Relaxed structures: Hf5S8Se2

In Hf5S8Se2, one Se atom in 6 (site 1 of 2) was replaced by Cl or Te. All runs used one cell of 45 atoms, in which the atoms and the lattice relaxed.

Hf5S8Se2 (P3m1), relaxed in r2SCAN+D3(BJ):
{"group": "P3m1", "cell": {"a": 3.653, "c": 29.744}, "sites": [["Hf", "1a", 0, 0, 0.203], ["Hf", "1a", 0, 0, 0.3992], ["Hf", "1a", 0, 0, 0.6044], ["Hf", "1a", 0, 0, 0.8006], ["Hf", "1a", 0, 0, 0.9977], ["S", "1b", "1/3", "2/3", 0.0456], ["S", "1b", "1/3", "2/3", 0.2501], ["S", "1b", "1/3", "2/3", 0.4471], ["S", "1b", "1/3", "2/3", 0.6515], ["S", "1b", "1/3", "2/3", 0.8485], ["S", "1c", "2/3", "1/3", 0.3512], ["S", "1c", "2/3", "1/3", 0.7527], ["S", "1c", "2/3", "1/3", 0.9498], ["Se", "1c", "2/3", "1/3", 0.1485], ["Se", "1c", "2/3", "1/3", 0.55]]}

Hf5S8Se2 (P3m1), relaxed in rVV10:
{"group": "P3m1", "cell": {"a": 3.692, "c": 29.62}, "sites": [["Hf", "1a", 0, 0, 0.0025], ["Hf", "1a", 0, 0, 0.1993], ["Hf", "1a", 0, 0, 0.3952], ["Hf", "1a", 0, 0, 0.6009], ["Hf", "1a", 0, 0, 0.7968], ["S", "1b", "1/3", "2/3", 0.1506], ["S", "1b", "1/3", "2/3", 0.3474], ["S", "1b", "1/3", "2/3", 0.5521], ["S", "1b", "1/3", "2/3", 0.749], ["S", "1b", "1/3", "2/3", 0.9537], ["S", "1c", "2/3", "1/3", 0.0512], ["S", "1c", "2/3", "1/3", 0.248], ["S", "1c", "2/3", "1/3", 0.6496], ["Se", "1c", "2/3", "1/3", 0.4511], ["Se", "1c", "2/3", "1/3", 0.8527]]}

Cl substituting for Se (site 1 of 2) in Hf5S8Se2 (P3m1), 1 in 6, spin-polarized, relaxed in r2SCAN+D3(BJ):
{"group": "P31m", "cell": {"a": 6.31, "c": 29.745}, "sites": [["Cl", "1a", 0, 0, 0.5541], ["Hf", "3c", 0, 0.6492, 0.6049], ["Hf", "3c", 0, 0.6666, 0.8005], ["Hf", "3c", 0, 0.6666, 0.3992], ["Hf", "3c", 0, "2/3", 0.2029], ["Hf", "3c", 0, "2/3", 0.9976], ["S", "1a", 0, 0, 0.3512], ["S", "1a", 0, 0, 0.7523], ["S", "1a", 0, 0, 0.9495], ["S", "2b", "1/3", "2/3", 0.3512], ["S", "2b", "1/3", "2/3", 0.7523], ["S", "2b", "1/3", "2/3", 0.9495], ["S", "3c", 0, 0.3261, 0.6514], ["S", "3c", 0, 0.3331, 0.4475], ["S", "3c", 0, 0.3333, 0.8485], ["S", "3c", 0, 0.3333, 0.2502], ["S", "3c", 0, "1/3", 0.0457], ["Se", "1a", 0, 0, 0.1483], ["Se", "2b", "1/3", "2/3", 0.1483], ["Se", "2b", "1/3", "2/3", 0.5485]]}

Cl substituting for Se (site 1 of 2) in Hf5S8Se2 (P3m1), 1 in 6, spin-polarized, relaxed in rVV10:
{"group": "P31m", "cell": {"a": 6.378, "c": 29.634}, "sites": [["Cl", "1a", 0, 0, 0.5533], ["Hf", "3c", 0, 0.6484, 0.6051], ["Hf", "3c", 0, 0.6666, 0.8005], ["Hf", "3c", 0, 0.6666, 0.3992], ["Hf", "3c", 0, "2/3", 0.2033], ["Hf", "3c", 0, "2/3", 0.9974], ["S", "1a", 0, 0, 0.3505], ["S", "1a", 0, 0, 0.7515], ["S", "1a", 0, 0, 0.9485], ["S", "2b", "1/3", "2/3", 0.3505], ["S", "2b", "1/3", "2/3", 0.7514], ["S", "2b", "1/3", "2/3", 0.9485], ["S", "3c", 0, 0.3259, 0.6523], ["S", "3c", 0, 0.333, 0.4484], ["S", "3c", 0, 0.3333, 0.8493], ["S", "3c", 0, 0.3333, 0.2512], ["S", "3c", 0, "1/3", 0.0463], ["Se", "1a", 0, 0, 0.1473], ["Se", "2b", "1/3", "2/3", 0.1473], ["Se", "2b", "1/3", "2/3", 0.5473]]}

Te substituting for Se (site 1 of 2) in Hf5S8Se2 (P3m1), 1 in 6, relaxed in r2SCAN+D3(BJ):
{"group": "P31m", "cell": {"a": 6.339, "c": 29.907}, "sites": [["Hf", "3c", 0, 0.6627, 0.6079], ["Hf", "3c", 0, 0.6667, 0.8022], ["Hf", "3c", 0, "2/3", 0.2016], ["Hf", "3c", 0, "2/3", 0.9979], ["Hf", "3c", 0, 0.6667, 0.3965], ["S", "1a", 0, 0, 0.349], ["S", "1a", 0, 0, 0.7547], ["S", "1a", 0, 0, 0.9504], ["S", "2b", "1/3", "2/3", 0.3489], ["S", "2b", "1/3", "2/3", 0.7546], ["S", "2b", "1/3", "2/3", 0.9504], ["S", "3c", 0, 0.3301, 0.6541], ["S", "3c", 0, 0.3333, 0.2484], ["S", "3c", 0, 0.3333, 0.0455], ["S", "3c", 0, 0.3333, 0.8498], ["S", "3c", 0, 0.3339, 0.4441], ["Se", "1a", 0, 0, 0.1476], ["Se", "2b", "1/3", "2/3", 0.1476], ["Se", "2b", "1/3", "2/3", 0.5535], ["Te", "1a", 0, 0, 0.5443]]}

Te substituting for Se (site 1 of 2) in Hf5S8Se2 (P3m1), 1 in 6, relaxed in rVV10:
{"group": "P31m", "cell": {"a": 6.406, "c": 29.801}, "sites": [["Hf", "3c", 0, 0.6627, 0.6082], ["Hf", "3c", 0, 0.6667, 0.3965], ["Hf", "3c", 0, 0.6667, 0.8023], ["Hf", "3c", 0, "2/3", 0.202], ["Hf", "3c", 0, "2/3", 0.9977], ["S", "1a", 0, 0, 0.3482], ["S", "1a", 0, 0, 0.7539], ["S", "1a", 0, 0, 0.9494], ["S", "2b", "1/3", "2/3", 0.3481], ["S", "2b", "1/3", "2/3", 0.7539], ["S", "2b", "1/3", "2/3", 0.9494], ["S", "3c", 0, 0.3302, 0.6552], ["S", "3c", 0, 0.3333, 0.2494], ["S", "3c", 0, "1/3", 0.0461], ["S", "3c", 0, 0.3333, 0.8506], ["S", "3c", 0, 0.334, 0.4449], ["Se", "1a", 0, 0, 0.1465], ["Se", "2b", "1/3", "2/3", 0.1465], ["Se", "2b", "1/3", "2/3", 0.5524], ["Te", "1a", 0, 0, 0.5433]]}
